Crystal record: Ti2TaNb3 (Cmmm)

Ti2TaNb3 was built from Ti2TaMo3 (Cmmm) by replacing Mo by Nb.

Method
The geometry is from r2SCAN (our DFT code, 500 eV cutoff) under symmetry constraints. Single-point runs followed with RPA@r2SCAN (VASP). Values from the hybrid HSE06 (our DFT code) and PBEsol (our DFT code) follow a separate relaxation.

Computing times, on virtual CPUs of a shared AMD EPYC server
Method | k-points | One run
r2SCAN (our DFT code) | 9×9×12 | 63 s on 1 CPU
PBEsol (our DFT code) | 9×9×12 | 55 s on 1 CPU
revTPSS (VASP) | 9×9×12 | not given
TM (VASP) | 9×9×12 | not given
HSE06 (our DFT code) | 7×7×10 | 48 s on 6 CPUs
RPA@r2SCAN (VASP) | n/a | not given
One run is the wall time to compute the 6-atom cell from scratch, at fixed geometry with those k-points, plus any analysis of its bands, orbitals and charges, which differs between methods. The RPA's time for a cell covers about twenty starts of its program, on the primitive cell and several k-meshes, which count as one run.

The RPA's numerical error is about 5 meV per atom in a crystal with a clear gap and 15 in one without, or at times three times that, so it doesn't resolve smaller differences. HSE06 tends to make a metal's bands too wide and its moments too large, so a GGA is often nearer to measurement. The density of states is a broadened average over interpolated bands, and can be 20% or more from the value at the Fermi level itself.

Structure
data_Ti2TaNb3
_symmetry_space_group_name_H-M 'Cmmm'
_symmetry_Int_Tables_number 65
_cell_length_a 4.612
_cell_length_b 13.969
_cell_length_c 3.293
_cell_angle_alpha 90
_cell_angle_beta 90
_cell_angle_gamma 90
loop_
_atom_site_label
_atom_site_fract_x
_atom_site_fract_y
_atom_site_fract_z
Ti1 0 0.3276 0
Nb1 0 0.5 0.5
Nb2 0 0.1624 0.5
Ta1 0 0 0

Stability
At 0 K, r2SCAN finds no imaginary vibration at the zone centre. In r2SCAN it is unstable against its elements.

Properties
Property | r2SCAN | HSE06 | PBEsol | RPA@r2SCAN
Formation energy (eV/atom) | 0.062 | 0.096 | 0.047 | 0.070
Volume per atom (Å³) | 17.68 | 17.64 | 17.13 | n/a
Bulk modulus (GPa) | n/a | 152 | 154 | n/a
Density of states at E_F (states/eV per atom) | 1.64 | 1.20 | 1.76 | n/a
Shear modulus (GPa) | n/a | 37 | 28 | n/a
Debye temperature from elasticity (K) | n/a | 267 | 233 | n/a

It has no band gap in r2SCAN, and the states at the Fermi level are mainly Nb d and Ti d. It has none in HSE06 either. The machine-learned potential PET-OMAD-S disagrees on the Debye temperature from elasticity, giving 157 K.